Relaxed structures: SrNiIn4

Films of SrNiIn4 with (110) faces were cut to different thicknesses. Each has the bulk's composition, and bare surfaces. The in-plane lattice was held at the bulk's, and all atoms relaxed.

SrNiIn4 (Cmcm), relaxed in r2SCAN:
{"group": "Cmcm", "cell": {"a": 4.496, "b": 17.13, "c": 7.323}, "sites": [["In", "4a", 0, 0, 0], ["In", "4c", 0, 0.4234, 0.25], ["In", "8f", 0, 0.1903, 0.5502], ["Ni", "4c", 0, 0.2746, 0.25], ["Sr", "4c", 0, 0.3792, 0.75]]}

SrNiIn4 (Cmcm), relaxed in PBEsol:
{"group": "Cmcm", "cell": {"a": 4.458, "b": 16.958, "c": 7.244}, "sites": [["In", "4a", 0, 0, 0], ["In", "4c", 0, 0.4246, 0.25], ["In", "8f", 0, 0.1894, 0.5494], ["Ni", "4c", 0, 0.2747, 0.25], ["Sr", "4c", 0, 0.3786, 0.75]]}

SrNiIn4 (Cmcm), relaxed in r2SCAN+rVV10:
{"group": "Cmcm", "cell": {"a": 4.47, "b": 17.02, "c": 7.277}, "sites": [["In", "4a", 0, 0, 0], ["In", "4c", 0, 0.4238, 0.25], ["In", "8f", 0, 0.1899, 0.55], ["Ni", "4c", 0, 0.2745, 0.25], ["Sr", "4c", 0, 0.379, 0.75]]}

The (110) surface of SrNiIn4 (Cmcm), 4.3 Å film, relaxed in r2SCAN:
12
Lattice="7.3235 0 0 0 8.8555 0 0 0 16.6618" pbc="T T F"
Sr 5.493 1.443 6.792
In 1.831 0.693 6.859
In 3.999 4.531 7.233
In 6.987 4.531 7.233
Ni 1.831 3.206 7.432
In 0 7.71 8.331
In 3.662 7.71 8.331
Ni 5.493 3.359 9.23
In 0.337 2.035 9.429
In 3.325 2.035 9.429
In 5.493 5.872 9.803
Sr 1.831 5.122 9.87

The (110) surface of SrNiIn4 (Cmcm), 4.3 Å film, relaxed in PBEsol:
12
Lattice="7.244 0 0 0 8.7674 0 0 0 16.6618" pbc="T T F"
In 1.811 0.691 6.833
Sr 5.433 1.452 6.82
In 3.945 4.524 7.228
In 6.921 4.524 7.228
Ni 1.811 3.174 7.47
In 0 7.634 8.331
In 3.622 7.634 8.331
Ni 5.433 3.326 9.192
In 0.323 1.976 9.434
In 3.299 1.976 9.434
Sr 1.811 5.048 9.842
In 5.433 5.809 9.828

The (110) surface of SrNiIn4 (Cmcm), 4.3 Å film, relaxed in r2SCAN+rVV10:
12
Lattice="7.2767 0 0 0 8.7985 0 0 0 16.6618" pbc="T T F"
In 1.819 0.682 6.838
Sr 5.458 1.446 6.766
In 3.965 4.527 7.246
In 6.95 4.527 7.246
Ni 1.819 3.182 7.442
In 0 7.661 8.331
In 3.638 7.661 8.331
Ni 5.458 3.341 9.22
In 0.327 1.996 9.416
In 3.312 1.996 9.416
In 5.458 5.841 9.823
Sr 1.819 5.077 9.896

The (110) surface of SrNiIn4 (Cmcm), 8.6 Å film, relaxed in r2SCAN:
24
Lattice="7.3235 0 0 0 8.8555 0 0 0 20.9737" pbc="T T F"
In 1.831 0.712 6.703
Sr 5.493 1.518 6.656
Ni 1.831 3.184 7.397
In 4.009 4.616 7.4
In 6.976 4.616 7.4
In 3.825 7.605 8.143
In 7.16 7.605 8.143
In 0.328 2.007 9.191
In 3.334 2.007 9.191
Ni 5.493 3.373 9.513
Sr 1.831 5.196 9.893
In 5.493 5.823 10.307
In 1.831 8.453 10.667
Sr 5.493 0.224 11.081
Ni 1.831 2.047 11.461
In 3.99 3.414 11.783
In 6.996 3.414 11.783
In 0.163 6.671 12.831
In 3.499 6.671 12.831
In 0.348 0.804 13.574
In 3.314 0.804 13.574
Ni 5.493 2.236 13.577
Sr 1.831 3.902 14.318
In 5.493 4.709 14.271

The (110) surface of SrNiIn4 (Cmcm), 8.6 Å film, relaxed in PBEsol:
24
Lattice="7.244 0 0 0 8.7674 0 0 0 20.9737" pbc="T T F"
In 1.811 0.715 6.699
Sr 5.433 1.51 6.693
Ni 1.811 3.165 7.421
In 3.964 4.586 7.425
In 6.902 4.586 7.425
In 3.76 7.553 8.177
In 7.106 7.553 8.177
In 0.318 1.962 9.198
In 3.304 1.962 9.198
Ni 5.433 3.357 9.509
Sr 1.811 5.118 9.889
In 5.433 5.796 10.3
In 1.811 8.337 10.674
Sr 5.433 0.248 11.085
Ni 1.811 2.009 11.465
In 3.94 3.404 11.775
In 6.926 3.404 11.775
In 0.138 6.58 12.797
In 3.484 6.58 12.797
In 0.342 0.781 13.549
In 3.28 0.781 13.549
Ni 5.433 2.202 13.553
Sr 1.811 3.857 14.281
In 5.433 4.651 14.275

The (110) surface of SrNiIn4 (Cmcm), 8.6 Å film, relaxed in r2SCAN+rVV10:
24
Lattice="7.2767 0 0 0 8.7985 0 0 0 20.9737" pbc="T T F"
Sr 5.458 1.511 6.649
In 1.819 0.706 6.697
Ni 1.819 3.167 7.402
In 3.982 4.598 7.411
In 6.933 4.598 7.411
In 3.791 7.571 8.17
In 7.124 7.571 8.17
In 0.323 1.983 9.191
In 3.315 1.983 9.191
Ni 5.458 3.358 9.514
Sr 1.819 5.151 9.893
In 5.458 5.798 10.3
In 1.819 8.386 10.674
Sr 5.458 0.234 11.08
Ni 1.819 2.027 11.46
In 3.962 3.403 11.783
In 6.953 3.403 11.783
In 0.153 6.613 12.803
In 3.486 6.613 12.803
In 0.344 0.787 13.563
In 3.294 0.787 13.563
Ni 5.458 2.218 13.572
Sr 1.819 3.874 14.325
In 5.458 4.679 14.277

The (110) surface of SrNiIn4 (Cmcm), 12.9 Å film, relaxed in r2SCAN:
36
Lattice="7.3235 0 0 0 8.8555 0 0 0 25.2856" pbc="T T F"
In 1.831 0.664 6.734
Sr 5.493 1.513 6.694
Ni 1.831 3.159 7.369
In 4.004 4.576 7.36
In 6.981 4.576 7.36
In 3.834 7.564 8.071
In 7.151 7.564 8.071
In 0.347 2.042 9.217
In 3.315 2.042 9.217
Ni 5.493 3.34 9.573
Sr 1.831 5.165 9.907
In 5.493 5.818 10.089
In 1.831 8.44 10.566
Sr 5.493 0.234 10.988
Ni 1.831 2.012 11.506
In 4.022 3.445 11.857
In 6.963 3.445 11.857
In 0 6.565 12.643
In 3.662 6.565 12.643
In 0.361 0.83 13.428
In 3.301 0.83 13.428
Ni 5.493 2.263 13.78
Sr 1.831 4.042 14.298
In 5.493 4.691 14.72
In 1.831 7.313 15.197
Sr 5.493 7.966 15.379
Ni 1.831 0.935 15.713
In 4.009 2.233 16.069
In 6.977 2.233 16.069
In 0.172 5.566 17.215
In 3.49 5.566 17.215
Ni 5.493 1.116 17.917
In 0.343 8.555 17.926
In 3.319 8.555 17.926
Sr 1.831 2.762 18.591
In 5.493 3.611 18.551

The (110) surface of SrNiIn4 (Cmcm), 12.9 Å film, relaxed in PBEsol:
36
Lattice="7.244 0 0 0 8.7674 0 0 0 25.2856" pbc="T T F"
In 1.811 0.684 6.739
Sr 5.433 1.516 6.747
Ni 1.811 3.15 7.409
In 3.961 4.555 7.407
In 6.905 4.555 7.407
In 3.768 7.523 8.125
In 7.098 7.523 8.125
In 0.337 1.997 9.236
In 3.285 1.997 9.236
Ni 5.433 3.327 9.582
Sr 1.811 5.093 9.926
In 5.433 5.794 10.121
In 1.811 8.331 10.602
Sr 5.433 0.249 11.011
Ni 1.811 1.99 11.513
In 3.975 3.423 11.862
In 6.891 3.423 11.862
In 0 6.5 12.643
In 3.622 6.5 12.643
In 0.353 0.81 13.424
In 3.269 0.81 13.424
Ni 5.433 2.242 13.773
Sr 1.811 3.983 14.275
In 5.433 4.669 14.684
In 1.811 7.206 15.165
Sr 5.433 7.907 15.36
Ni 1.811 0.905 15.703
In 3.959 2.236 16.05
In 6.907 2.236 16.05
In 0.146 5.477 17.161
In 3.476 5.477 17.161
Ni 5.433 1.083 17.876
In 0.339 8.445 17.878
In 3.283 8.445 17.878
Sr 1.811 2.716 18.539
In 5.433 3.548 18.547

The (110) surface of SrNiIn4 (Cmcm), 12.9 Å film, relaxed in r2SCAN+rVV10:
36
Lattice="7.2767 0 0 0 8.7985 0 0 0 25.2856" pbc="T T F"
In 1.819 0.666 6.732
Sr 5.458 1.507 6.693
Ni 1.819 3.145 7.382
In 3.977 4.562 7.387
In 6.938 4.562 7.387
In 3.796 7.536 8.114
In 7.119 7.536 8.114
In 0.342 2.014 9.221
In 3.296 2.014 9.221
Ni 5.458 3.327 9.576
Sr 1.819 5.124 9.922
In 5.458 5.794 10.106
In 1.819 8.375 10.594
Sr 5.458 0.24 11
Ni 1.819 1.998 11.508
In 3.996 3.426 11.857
In 6.919 3.426 11.857
In 0 6.523 12.643
In 3.638 6.523 12.643
In 0.357 0.821 13.429
In 3.281 0.821 13.429
Ni 5.458 2.249 13.777
Sr 1.819 4.008 14.285
In 5.458 4.671 14.692
In 1.819 7.252 15.179
Sr 5.458 7.922 15.364
Ni 1.819 0.921 15.709
In 3.981 2.233 16.064
In 6.934 2.233 16.064
In 0.158 5.51 17.172
In 3.481 5.51 17.172
Ni 5.458 1.102 17.904
In 0.339 8.484 17.898
In 3.299 8.484 17.898
Sr 1.819 2.74 18.593
In 5.458 3.582 18.553
